Computed properties of ScPdIn2 (C2/m)

The starting structure is a calculated one from the Alexandria database (agm005726571).

r2SCAN: meta-GGA DFT (our DFT code), gave the structure
HSE06: hybrid DFT (our DFT code), at the r2SCAN geometry
PBEsol: plane-wave DFT (our DFT code), relaxed for itself

Computing times, on virtual CPUs of a shared AMD EPYC server
Method | k-points | One run
r2SCAN (our DFT code) | 8×8×5 | 88 s on 1 CPU
r2SCAN (VASP) | 8×8×5 | not given
PBEsol (our DFT code) | 8×8×5 | 63 s on 1 CPU
r2SCAN+D3(BJ) (our DFT code) | 8×8×5 | 80 s on 2 CPUs
HSE06 (our DFT code) | 8×8×5 | 81 s on 8 CPUs
HSE12 (our DFT code) | 8×8×5 | 81 s on 8 CPUs
One run is the wall time to compute the 8-atom cell from scratch, at fixed geometry with those k-points, plus any analysis of its bands, orbitals and charges, which differs between methods.

To within 0.02 Å, the relaxed crystal has the higher symmetry I4/mmm. In a test of crystals so near a higher symmetry, about one in twenty had stopped over 1 meV per atom short of its minimum. HSE06 tends to make a metal's bands too wide and its moments too large, so a GGA is often nearer to measurement. The density of states is a broadened average over interpolated bands, and can be 20% or more from the value at the Fermi level itself.

The crystal is monoclinic (C2/m). Its primitive cell in JSON:
{"lattice_angstrom": [[0.0, 4.518, -0.0003], [-4.518, 0.0, 0.0003], [2.2584, 2.2584, 7.9232]], "species": ["Sc", "Sc", "Pd", "Pd", "In", "In", "In", "In"], "fractional": [[0.8625, 0.1375, 0.2747], [0.1375, 0.8625, 0.7253], [0.2497, 0.2497, 0.5], [0.7503, 0.7503, 0.5], [0.5, 0.0, 0.0], [0.0, 0.5, 0.0], [0.6484, 0.3516, 0.7027], [0.3516, 0.6484, 0.2973]]}

Property | Method and value
Formation energy (eV/atom) | r2SCAN gives −0.629, PBEsol gives −0.592
Volume per atom (Å³) | r2SCAN gives 20.22, PBEsol gives 19.71
Bulk modulus (GPa) | PBEsol gives 85
Density of states at E_F (states/eV per atom) | r2SCAN gives 0.58, HSE06 gives 0.50, PBEsol gives 0.62
Highest phonon at Γ (cm⁻¹) | PBEsol gives 199

It has no band gap in r2SCAN. It has none in HSE06 or HSE12 either.

At 0 K, PBEsol finds no imaginary vibration at the zone centre.